Relaxed structures: In5Ga2PSb6

One point defect at a time was put into In5Ga2PSb6: Ga vacancy (site 1 of 2); Ga-on-In antisite (site 1 of 5). The perfect cell has 42 atoms. Its lattice was held, and the atoms relaxed.

In5Ga2PSb6 (Cm), relaxed in r2SCAN:
{"group": "Cm", "cell": {"a": 7.771, "b": 4.487, "c": 25.83, "beta": 95.76}, "sites": [["Ga", "2a", 0.1433, 0, 0.43], ["Ga", "2a", 0.4315, 0, 0.2945], ["In", "2a", 0.0002, 0, 0.0004], ["In", "2a", 0.0666, 0.5, 0.6998], ["In", "2a", 0.2169, 0.5, 0.1507], ["In", "2a", 0.2833, 0, 0.85], ["In", "2a", 0.3576, 0.5, 0.573], ["P", "2a", 0.0334, 0.5, 0.6004], ["Sb", "2a", 0.1088, 0, 0.3264], ["Sb", "2a", 0.1804, 0.5, 0.0408], ["Sb", "2a", 0.2469, 0, 0.7405], ["Sb", "2a", 0.3207, 0.5, 0.4621], ["Sb", "2a", 0.397, 0, 0.191], ["Sb", "2a", 0.4635, 0.5, 0.8906]]}

In5Ga2PSb6 (Cm), relaxed in PBEsol:
{"group": "Cm", "cell": {"a": 7.735, "b": 4.466, "c": 25.68, "beta": 95.76}, "sites": [["Ga", "2a", 0.0681, 0.5, 0.7042], ["Ga", "2a", 0.3564, 0.5, 0.5691], ["In", "2a", 0.1427, 0, 0.4278], ["In", "2a", 0.2169, 0.5, 0.1506], ["In", "2a", 0.283, 0, 0.8487], ["In", "2a", 0.4337, 0, 0.3012], ["In", "2a", 0.4998, 0.5, 0.9997], ["P", "2a", 0.4669, 0, 0.4006], ["Sb", "2a", 0.0365, 0, 0.1094], ["Sb", "2a", 0.1028, 0.5, 0.8082], ["Sb", "2a", 0.1795, 0, 0.5386], ["Sb", "2a", 0.2533, 0.5, 0.26], ["Sb", "2a", 0.3194, 0, 0.9587], ["Sb", "2a", 0.391, 0.5, 0.6732]]}

A neutral Ga vacancy (site 1 of 2) in In5Ga2PSb6 (Cm), 42-atom cell, spin-polarized, relaxed in r2SCAN:
41
Lattice="-6.7301 -3.8856 0 6.7301 -3.8856 0 2.2434 1.2952 25.6996" pbc="T T T"
In -2.243 -3.885 0.024
In 2.245 -3.885 0.024
In 0.001 0.001 0.045
Sb -4.479 -2.586 1.103
Sb 0.001 -2.597 1.102
Sb 4.481 -2.586 1.102
In -4.472 -2.582 3.955
In 0.004 -2.6 3.953
In 4.48 -2.582 3.953
Sb 0.003 -5.202 5.014
Sb -2.219 -1.281 5.013
Sb 2.227 -1.282 5.014
Ga 0.002 -5.242 7.707
Ga -2.187 -1.262 7.708
Ga 2.192 -1.263 7.707
Sb -2.242 -3.884 8.424
Sb 2.246 -3.885 8.424
Sb 0.003 0.002 8.789
Ga -2.257 -3.88 11.104
Ga 2.242 -3.9 11.104
Sb -4.598 -2.654 11.699
Sb 4.564 -2.634 11.709
Sb 0.001 -2.502 11.709
In -4.504 -2.6 14.561
In 0.001 -2.57 14.568
In 4.505 -2.6 14.568
P 0.001 -5.174 15.336
P -2.251 -1.299 15.334
P 2.25 -1.298 15.336
In 0.001 -5.176 17.891
In -2.249 -1.299 17.889
In 2.248 -1.297 17.891
Sb -2.243 -3.886 18.987
Sb 2.243 -3.886 18.987
Sb -0.001 -0.001 18.975
In -2.246 -3.883 21.812
In 2.244 -3.889 21.812
In 0.004 0.002 21.801
Sb -4.488 -2.591 22.9
Sb 0.001 -2.588 22.885
Sb 4.489 -2.591 22.885

A neutral Ga vacancy (site 1 of 2) in In5Ga2PSb6 (Cm), 42-atom cell, spin-polarized, relaxed in PBEsol:
41
Lattice="-6.6984 -3.8673 0 6.6984 -3.8673 0 2.2328 1.2891 25.5507" pbc="T T T"
In -2.232 -3.866 0.024
In 2.234 -3.868 0.024
In 0.001 0 0.051
Sb -4.458 -2.574 1.111
Sb 0.001 -2.587 1.11
Sb 4.458 -2.573 1.11
In 0.005 -2.592 3.949
In 4.456 -2.567 3.949
In -4.447 -2.568 3.951
Sb 0.004 -5.182 5.032
Sb -2.203 -1.272 5.031
Sb 2.213 -1.273 5.032
Ga -0.003 -5.239 7.725
Ga -2.166 -1.25 7.724
Ga 2.16 -1.251 7.725
Sb -2.237 -3.869 8.397
Sb 2.23 -3.87 8.397
Sb -0.003 -0.002 8.877
Ga -2.233 -3.866 11.08
Ga 2.233 -3.868 11.08
Sb -4.621 -2.668 11.588
Sb 4.619 -2.665 11.587
Sb 0.002 -2.402 11.587
In -4.488 -2.591 14.446
In 0.001 -2.551 14.444
In 4.489 -2.591 14.444
P 0 -5.142 15.198
P -2.246 -1.297 15.197
P 2.246 -1.296 15.198
In -0.002 -5.148 17.737
In -2.244 -1.295 17.737
In 2.239 -1.295 17.737
Sb -0.002 -0.001 18.833
Sb -2.236 -3.868 18.858
Sb 2.23 -3.869 18.858
In -2.237 -3.865 21.673
In 2.233 -3.872 21.673
In 0.004 0.003 21.652
Sb -0.001 -2.574 22.745
Sb 4.469 -2.581 22.745
Sb -4.47 -2.581 22.764

A neutral Ga-on-In antisite (site 1 of 5) in In5Ga2PSb6 (Cm), 42-atom cell, relaxed in r2SCAN:
42
Lattice="-6.7301 -3.8856 0 6.7301 -3.8856 0 2.2434 1.2952 25.6996" pbc="T T T"
In -2.243 -3.886 0.015
In 2.243 -3.886 0.015
Ga 0 0 0.037
Sb -4.585 -2.647 0.987
Sb 4.584 -2.647 0.987
Sb 0 -2.478 0.987
In -4.504 -2.6 3.824
In 0.001 -2.569 3.824
In 4.505 -2.6 3.824
Sb 0 -5.166 4.869
Sb -2.256 -1.302 4.869
Sb 2.257 -1.303 4.869
Ga 0 -5.175 7.536
Ga -2.248 -1.298 7.536
Ga 2.248 -1.298 7.536
Sb -2.244 -3.886 8.372
Sb 2.243 -3.886 8.372
Sb 0 0 8.358
Ga -2.244 -3.885 11.041
Ga 2.243 -3.886 11.041
Ga 0.001 0 11.031
Sb -4.488 -2.591 11.876
Sb 0 -2.589 11.872
Sb 4.488 -2.591 11.872
In -4.488 -2.591 14.737
In 0 -2.589 14.73
In 4.488 -2.591 14.73
P -0.003 -5.179 15.45
P -2.241 -1.294 15.45
P 2.244 -1.299 15.45
In -0.006 -5.177 18.012
In -2.238 -1.292 18.012
In 2.243 -1.302 18.012
Sb -2.253 -3.88 19.07
Sb 2.243 -3.897 19.07
Sb 0.009 0.005 19.07
In -2.271 -3.869 21.894
In 2.244 -3.918 21.894
In 0.029 0.016 21.893
Sb 0 -2.59 22.895
Sb 4.487 -2.59 22.895
Sb -4.487 -2.59 23.05

A neutral Ga-on-In antisite (site 1 of 5) in In5Ga2PSb6 (Cm), 42-atom cell, relaxed in PBEsol:
42
Lattice="-6.6984 -3.8673 0 6.6984 -3.8673 0 2.2328 1.2891 25.5507" pbc="T T T"
In -2.233 -3.867 0.021
In 2.233 -3.867 0.021
Ga 0 0 0.032
Sb -4.563 -2.635 0.99
Sb 4.562 -2.635 0.99
Sb -0.001 -2.467 0.99
In -4.483 -2.588 3.812
In 0.001 -2.556 3.812
In 4.485 -2.588 3.812
Sb 0 -5.14 4.859
Sb -2.246 -1.297 4.859
Sb 2.247 -1.297 4.859
Ga 0 -5.15 7.522
Ga -2.237 -1.292 7.522
Ga 2.238 -1.292 7.522
Sb -2.233 -3.867 8.336
Sb 2.232 -3.868 8.336
Sb 0 0 8.319
Ga -2.233 -3.867 10.998
Ga 2.233 -3.868 10.998
Ga 0.001 0 10.986
Sb -4.468 -2.579 11.794
Sb 0 -2.577 11.789
Sb 4.467 -2.579 11.789
In -4.466 -2.579 14.636
In 0 -2.577 14.629
In 4.467 -2.579 14.629
P -0.003 -5.154 15.337
P -2.231 -1.288 15.337
P 2.233 -1.293 15.337
In -0.006 -5.153 17.884
In -2.228 -1.286 17.884
In 2.233 -1.296 17.884
Sb -2.243 -3.862 18.95
Sb 2.232 -3.878 18.95
Sb 0.008 0.005 18.949
In -2.259 -3.852 21.755
In 2.233 -3.897 21.755
In 0.027 0.016 21.754
Sb 0 -2.578 22.765
Sb 4.466 -2.578 22.765
Sb -4.465 -2.578 22.91
